Computed properties of ZnIn2P2Br2 (R3m)

The starting structure is that of ZnIn2S4 (R3m), with S replaced by equal parts of P and Br in one ordered arrangement.

The geometry is from rVV10 (our DFT code, 420 eV cutoff) under symmetry constraints.

Computing times, on virtual CPUs of a shared Intel Xeon (Granite Rapids) server
Method | k-points | One run
rVV10 (our DFT code) | 9×9×9 | 2.8 min on 6 CPUs
r2SCAN (our DFT code) | 9×9×9 | 5.3 min on 2 CPUs
One run is the wall time to compute the 14-atom cell from scratch, at fixed geometry with those k-points, plus any analysis of its bands, orbitals and charges, which differs between methods.

A machine-learned potential finds that this structure, once disturbed, distorts and gains at least 132 meV per atom. The density of states is a broadened average over interpolated bands, and can be 20% or more from the value at the Fermi level itself. The formation energy's elemental references include the Br2 molecule and orthorhombic P. The geometry comes from the rVV10 functional, which tends to make lattice constants too large, by up to about 3%.

Property | rVV10
Formation energy (eV/atom) | −0.359
Volume per atom (Å³) | 28.55
Density of states within 0.4 eV of E_F (states/eV per atom) | 0.30

It has no band gap in rVV10, and the states at the Fermi level are mainly P p. Local-orbital LDA in the program SIESTA disagrees on the volume per atom, giving 26.39 Å³.

data_ZnIn2P2Br2
_symmetry_space_group_name_H-M 'R3m'
_symmetry_Int_Tables_number 160
_cell_length_a 4.101
_cell_length_b 4.101
_cell_length_c 82.322
_cell_angle_alpha 90
_cell_angle_beta 90
_cell_angle_gamma 120
loop_
_atom_site_label
_atom_site_fract_x
_atom_site_fract_y
_atom_site_fract_z
P1 0 0 0.4589
P2 0 0 0.7091
P3 0 0 0.5379
P4 0 0 0.0104
Zn1 0 0 0.5101
Zn2 0 0 0.6793
Br1 0 0 0.6395
Br2 0 0 0.907
Br3 0 0 0.1626
Br4 0 0 0.0797
In1 0 0 0.1146
In2 0 0 0.9501
In3 0 0 0.3879
In4 0 0 0.2168